Computed properties of Cs2WBr3Cl3 (R-3m)

Cs2WBr3Cl3 was modelled from Rb2WCl6 (Fm-3m) by replacing Rb by Cs, then making a 2 + 2 superlattice of Cl and Br (111) planes.

Method
PBEsol: plane-wave DFT, gave the structure
MACE-MPA-0: machine-learned potential, relaxed for itself
r2SCAN: meta-GGA DFT, relaxed for itself

Computing times, on virtual CPUs of a shared Intel Xeon (Granite Rapids) server
Method | k-points | One run
PBEsol | 5×5×5 | 3.2 min on 1 CPU
r2SCAN | 5×5×5 | 1.8 min on 2 CPUs
MACE-MPA-0 | n/a | under 1 s on 1 CPU
One run is the wall time to compute the 18-atom cell from scratch, at fixed geometry with those k-points, plus any analysis of its bands, orbitals and charges, which differs between methods.

The density of states is a broadened average over interpolated bands, and can be 20% or more from the value at the Fermi level itself. The orbitals' densities at the program's own Fermi level add up to more than the PBEsol density of states. Two such values in three are over 10% too low, and some by half. The formation energy's elemental references include the Br2 molecule. The k-mesh alone can make changes of about 3% in the density of states, so its trend here is hardly resolved.

Properties
Formation energy (eV/atom): PBEsol gives −1.333, MACE-MPA-0 gives −1.424, r2SCAN gives −1.483
Volume per atom (Å³): PBEsol gives 30.95, MACE-MPA-0 gives 36.01, r2SCAN gives 32.70
Bulk modulus (GPa): MACE-MPA-0 gives 6
Density of states within 0.4 eV of E_F (states/eV per atom): PBEsol gives 0.78, r2SCAN gives 0.80

It has no band gap in PBEsol, and the states at the Fermi level are mainly W d.

Stability
At 0 K, MACE-MPA-0 finds no imaginary vibration in a supercell of 72 atoms.

Structure
data_Cs2WBr3Cl3
_symmetry_space_group_name_H-M 'R-3m'
_symmetry_Int_Tables_number 166
_cell_length_a 7.351
_cell_length_b 7.351
_cell_length_c 35.714
_cell_angle_alpha 90
_cell_angle_beta 90
_cell_angle_gamma 120
loop_
_atom_site_label
_atom_site_fract_x
_atom_site_fract_y
_atom_site_fract_z
Br1 0.0109 0.5054 0.1259
Cl1 0.3036 0.1518 0.0381
Cs1 0 0 0.1232
Cs2 0 0 0.3726
W1 0 0 0
W2 0 0 0.5